Relaxed structures: Ba2In2O5

A uniaxial stress strained Ba2In2O5 along [010]. Positive strain is tensile. The atoms and the rest of the lattice relaxed, so that the only stress is the imposed one.

Ba2In2O5 (Ima2), -2% uniaxial strain along [010], relaxed in r2SCAN (VASP):
{"group": "Ima2", "cell": {"a": 16.886, "b": 6.022, "c": 6.004}, "sites": [["Ba", "8c", 0.1089, 0.5125, 0.5005], ["In", "4a", 0, 0, 0.5054], ["In", "4b", 0.25, 0.0614, 0.4727], ["O", "4b", 0.25, 0.1277, 0.1296], ["O", "8c", 0.0073, 0.246, 0.2518], ["O", "8c", 0.137, 0.5494, 0.0265]]}

Ba2In2O5 (Ima2), -2% uniaxial strain along [010], relaxed in PBEsol (VASP):
{"group": "Ima2", "cell": {"a": 16.701, "b": 6.017, "c": 5.977}, "sites": [["Ba", "8c", 0.1087, 0.5143, 0.499], ["In", "4a", 0, 0, 0.5048], ["In", "4b", 0.25, 0.0623, 0.4726], ["O", "4b", 0.25, 0.1248, 0.127], ["O", "8c", 0.0082, 0.2451, 0.2503], ["O", "8c", 0.137, 0.5545, 0.0312]]}

Ba2In2O5 (Ima2), -1% uniaxial strain along [010], relaxed in r2SCAN (VASP):
{"group": "Ima2", "cell": {"a": 16.797, "b": 6.084, "c": 5.996}, "sites": [["Ba", "8c", 0.1089, 0.014, 0.9998], ["In", "4a", 0, 0, 0.4948], ["In", "4b", 0.25, 0.5623, 0.0268], ["O", "4b", 0.25, 0.6302, 0.3698], ["O", "8c", 0.0078, 0.7459, 0.2485], ["O", "8c", 0.1371, 0.0522, 0.4734]]}

Ba2In2O5 (Ima2), -1% uniaxial strain along [010], relaxed in PBEsol (VASP):
{"group": "Ima2", "cell": {"a": 16.614, "b": 6.079, "c": 5.968}, "sites": [["Ba", "8c", 0.1086, 0.0158, 0.0012], ["In", "4a", 0, 0, 0.4954], ["In", "4b", 0.25, 0.5633, 0.027], ["O", "4b", 0.25, 0.6271, 0.3727], ["O", "8c", 0.0087, 0.7449, 0.2499], ["O", "8c", 0.1371, 0.0571, 0.4687]]}

Ba2In2O5 (Ima2), +1% uniaxial strain along [010], relaxed in r2SCAN (VASP):
{"group": "Ima2", "cell": {"a": 16.623, "b": 6.207, "c": 5.982}, "sites": [["Ba", "8c", 0.1089, 0.5172, 0.4998], ["In", "4a", 0, 0, 0.5048], ["In", "4b", 0.25, 0.0645, 0.4739], ["O", "4b", 0.25, 0.1345, 0.1308], ["O", "8c", 0.0087, 0.2457, 0.2512], ["O", "8c", 0.1372, 0.5569, 0.0269]]}

Ba2In2O5 (Ima2), +1% uniaxial strain along [010], relaxed in PBEsol (VASP):
{"group": "Ima2", "cell": {"a": 16.443, "b": 6.202, "c": 5.95}, "sites": [["Ba", "8c", 0.1085, 0.5191, 0.4986], ["In", "4a", 0, 0, 0.5043], ["In", "4b", 0.25, 0.0658, 0.4737], ["O", "4b", 0.25, 0.1311, 0.1276], ["O", "8c", 0.0097, 0.2447, 0.2498], ["O", "8c", 0.1373, 0.5617, 0.0314]]}

Ba2In2O5 (Ima2), +2% uniaxial strain along [010], relaxed in r2SCAN (VASP):
{"group": "Ima2", "cell": {"a": 16.535, "b": 6.268, "c": 5.976}, "sites": [["Ba", "8c", 0.1089, 0.0189, 0.0003], ["In", "4a", 0, 0, 0.4954], ["In", "4b", 0.25, 0.5658, 0.0259], ["O", "4b", 0.25, 0.6363, 0.3689], ["O", "8c", 0.0092, 0.7456, 0.2489], ["O", "8c", 0.1373, 0.059, 0.473]]}

Ba2In2O5 (Ima2), +2% uniaxial strain along [010], relaxed in PBEsol (VASP):
{"group": "Ima2", "cell": {"a": 16.36, "b": 6.263, "c": 5.943}, "sites": [["Ba", "8c", 0.1085, 0.0209, 0.0015], ["In", "4a", 0, 0, 0.4958], ["In", "4b", 0.25, 0.567, 0.0261], ["O", "4b", 0.25, 0.6327, 0.3724], ["O", "8c", 0.0101, 0.7446, 0.2503], ["O", "8c", 0.1374, 0.0635, 0.4685]]}

Ba2In2O5 (Ima2), +2% uniaxial strain along [010], other dimensions held, relaxed in r2SCAN (VASP):
{"group": "Ima2", "cell": {"a": 16.707, "b": 6.268, "c": 5.989}, "sites": [["Ba", "8c", 0.1087, 0.0187, 0.9993], ["In", "4a", 0, 0, 0.4947], ["In", "4b", 0.25, 0.5663, 0.0266], ["O", "4b", 0.25, 0.6348, 0.3704], ["O", "8c", 0.0084, 0.7459, 0.2481], ["O", "8c", 0.1375, 0.0562, 0.4741]]}

Ba2In2O5 (Ima2), +2% uniaxial strain along [010], other dimensions held, relaxed in PBEsol (VASP):
{"group": "Ima2", "cell": {"a": 16.529, "b": 6.263, "c": 5.959}, "sites": [["Ba", "8c", 0.1084, 0.5208, 0.4995], ["In", "4a", 0, 0, 0.5048], ["In", "4b", 0.25, 0.0673, 0.4733], ["O", "4b", 0.25, 0.1315, 0.1265], ["O", "8c", 0.0094, 0.245, 0.2505], ["O", "8c", 0.1376, 0.5611, 0.0303]]}
